Relaxed structures: PbCd5SeTe5

In PbCd5SeTe5, every Cd atom was replaced by Mg, Zn or Hg. Each began in the structure of PbCd5SeTe5, and the atoms and the lattice relaxed within its symmetry.

PbHg5SeTe5 (P3m1), held on the lattice of PbCd5SeTe5, relaxed in PBE (VASP):
{"group": "P3m1", "cell": {"a": 4.639, "c": 23.763}, "sites": [["Hg", "1b", "1/3", "2/3", 0.676], ["Hg", "1b", "1/3", "2/3", 0.9995], ["Hg", "1c", "2/3", "1/3", 0.1427], ["Hg", "1c", "2/3", "1/3", 0.5141], ["Hg", "1c", "2/3", "1/3", 0.8382], ["Pb", "1b", "1/3", "2/3", 0.3315], ["Se", "1b", "1/3", "2/3", 0.1153], ["Te", "1b", "1/3", "2/3", 0.4725], ["Te", "1b", "1/3", "2/3", 0.7977], ["Te", "1c", "2/3", "1/3", 0.2669], ["Te", "1c", "2/3", "1/3", 0.6357], ["Te", "1c", "2/3", "1/3", 0.9599]]}
